Trigonal Li2Mg4CoAu from first principles

The starting structure is that of LiMg2Pt (Fm-3m), with Pt replaced by equal parts of Co and Au in one ordered arrangement.

We optimised the atoms and lattice with plane-wave PBEsol, keeping the symmetry. For comparison we relaxed it with the machine-learned potential MACE-MPA-0.

Computing times, on virtual CPUs of a shared Intel Xeon (Granite Rapids) server
Method | k-points | One run
PBEsol | 10×10×10 | 2.1 min on 1 CPU
r2SCAN | 10×10×10 | 2.7 min on 1 CPU
MACE-MPA-0 | n/a | under 1 s on 1 CPU
One run is the wall time to compute the 8-atom cell from scratch, at fixed geometry with those k-points, plus any analysis of its bands, orbitals and charges, which differs between methods.

The density of states is a broadened average over interpolated bands, and can be 20% or more from the value at the Fermi level itself. The properties listed below are for a state with no moment on Co. The k-mesh alone can make changes of about 3% in the density of states, so its trend here is hardly resolved.

The crystal is trigonal (R-3m). Its primitive cell in extended XYZ format, in Å:
8
Lattice="0 -2.2579 3.9108 0 -2.2579 -3.9108 7.4046 2.2579 -1.3036" pbc="T T T"
Li 5.578 0 0
Li 1.826 -2.258 -1.304
Mg 1.042 -2.258 1.304
Mg 6.362 0 -2.607
Mg 4.529 -2.258 -1.304
Mg 2.876 0 0
Co 3.702 0 -2.607
Au 0 0 0

Formation energy (eV/atom): PBEsol gives −0.170, MACE-MPA-0 gives −0.187
Volume per atom (Å³): PBEsol gives 16.35, MACE-MPA-0 gives 16.92
Bulk modulus (GPa): MACE-MPA-0 gives 48
Density of states at E_F (states/eV per atom): PBEsol gives 0.53

It has no band gap in PBEsol, and the states at the Fermi level are mainly Co d.

At 0 K, MACE-MPA-0 finds no imaginary vibration in a supercell of 64 atoms.